Computed properties of HfMoTi2N4 (P4mm)

HfMoTi2N4 was built from HfZrTi2N4 (P4mm; itself made from TiN by substitution) by replacing Zr by Mo.

Method
We optimised the atoms and lattice with plane-wave r2SCAN in our DFT code, keeping the symmetry. For comparison we relaxed it with PBEsol (our DFT code) and the machine-learned potential SevenNet-0.

Computing times, on virtual CPUs of a shared Intel Xeon (Granite Rapids) server
Method | k-points | One run
r2SCAN (our DFT code) | 13×13×5 | 2.4 min on 1 CPU
r2SCAN (VASP) | 13×13×5 | not given
PBEsol (our DFT code) | 13×13×5 | 1.9 min on 1 CPU
r2SCAN+SOC (our DFT code) | 13×13×5 | 12 min on 1 CPU
SevenNet-0 | n/a | under 1 s on 1 CPU
One run is the wall time to compute the 8-atom cell from scratch, at fixed geometry with those k-points, plus any analysis of its bands, orbitals and charges, which differs between methods.

A machine-learned potential finds that this structure, once disturbed, distorts and gains at least 30 meV per atom. The density of states is a broadened average over interpolated bands, and can be 20% or more from the value at the Fermi level itself.

Properties
Formation energy (eV/atom): r2SCAN gives −1.476, PBEsol gives −1.479, SevenNet-0 gives −1.367
Volume per atom (Å³): r2SCAN gives 10.24, PBEsol gives 10.03, SevenNet-0 gives 10.30
Bulk modulus (GPa): PBEsol gives 299, SevenNet-0 gives 264
Density of states at E_F (states/eV per atom): r2SCAN gives 0.48, PBEsol gives 0.48
Shear modulus (GPa): PBEsol gives 143, SevenNet-0 gives 84

It has no band gap in r2SCAN, and the states at the Fermi level are mainly Ti d and Mo d.

Stability
At 0 K, PBEsol finds no imaginary vibration at the zone centre, though SevenNet-0 finds it unstable, with imaginary vibration in a supercell of 32 atoms (down to 182i cm⁻¹).

Structure
The crystal is tetragonal (P4mm). Its primitive cell in JSON:
{"lattice_angstrom": [[3.0738, 0.0, 0.0], [0.0, 3.0738, 0.0], [0.0, 0.0, 8.6721]], "species": ["N", "N", "N", "N", "Ti", "Ti", "Mo", "Hf"], "fractional": [[0.0, 0.0, 0.7553], [0.5, 0.5, 0.507], [0.0, 0.0, 0.2427], [0.5, 0.5, 0.9946], [0.0, 0.0, 0.9884], [0.5, 0.5, 0.7484], [0.0, 0.0, 0.5106], [0.5, 0.5, 0.2531]]}